Relaxed structures: Rb2PbSnI6

In Rb2PbSnI6, every I atom was replaced by Cl or Br. Each began in the structure of Rb2PbSnI6, and the atoms and the lattice relaxed within its symmetry.

Rb2PbSnBr6 (P4/mmm), held on the lattice of Rb2PbSnI6, relaxed in PBE (VASP):
{"group": "P4/mmm", "cell": {"a": 6.337, "c": 12.669}, "sites": [["Br", "2e", 0, 0.5, 0.5], ["Br", "2f", 0, 0.5, 0], ["Br", "2g", 0, 0, 0.2573], ["Pb", "1a", 0, 0, 0], ["Rb", "2h", 0.5, 0.5, 0.2678], ["Sn", "1b", 0, 0, 0.5]]}
